Orthorhombic Sc3La3Ga2O10 from first principles

This crystal was derived from Eu3La3Ga2O10 (Fmm2; itself made from Eu3AlO5 by substitution) by replacing Eu by Lu, then replacing Lu by Sc.

We optimised the atoms and lattice with plane-wave PBEsol, keeping the symmetry. We then ran the hybrid HSE06 on the result. For comparison we relaxed it with the machine-learned potential MACE-MPA-0.

Computing times, on virtual CPUs of a shared Intel Xeon (Granite Rapids) server
Method | k-points | One run
PBEsol | 6×6×6 | 4.7 min on 2 CPUs
r2SCAN | 6×6×6 | 6.7 min on 1 CPU
HSE06 | 3×3×3 | 7.3 min on 2 CPUs
MACE-MPA-0 | n/a | under 1 s on 1 CPU
One run is the wall time to compute the 18-atom cell from scratch, at fixed geometry with those k-points, plus any analysis of its bands, orbitals and charges, which differs between methods.

A machine-learned potential finds that this structure, once disturbed, distorts and gains at least 174 meV per atom.

data_Sc3La3Ga2O10
_symmetry_space_group_name_H-M 'Fmm2'
_symmetry_Int_Tables_number 42
_cell_length_a 8.725
_cell_length_b 11.129
_cell_length_c 9.644
_cell_angle_alpha 90
_cell_angle_beta 90
_cell_angle_gamma 90
loop_
_atom_site_label
_atom_site_fract_x
_atom_site_fract_y
_atom_site_fract_z
O1 0.2477 0 0.2141
O2 0 0.3678 0.395
O3 0 0.1163 0.1598
O4 0.1641 0.1217 0.4507
Ga1 0 0.2645 0.0401
La1 0.25 0.25 0.2764
La2 0 0 0.6751
Sc1 0 0 0.3182
Sc2 0.1666 0 0.0166

Method | Band gap (eV) | Formation energy (eV/atom) | Volume per atom (Å³) | Harmonic-mean electron mass (m_e)
PBEsol | 0.45 | −2.779 | 13.01 | 1.145
HSE06 | 1.36 | n/a | n/a | n/a
MACE-MPA-0 | n/a | −2.817 | 13.39 | n/a

In PBEsol the gap is indirect; the conduction edge is mainly Sc d and La d.

At 0 K, MACE-MPA-0 finds it unstable, with imaginary vibration at the zone centre (down to 158i cm⁻¹).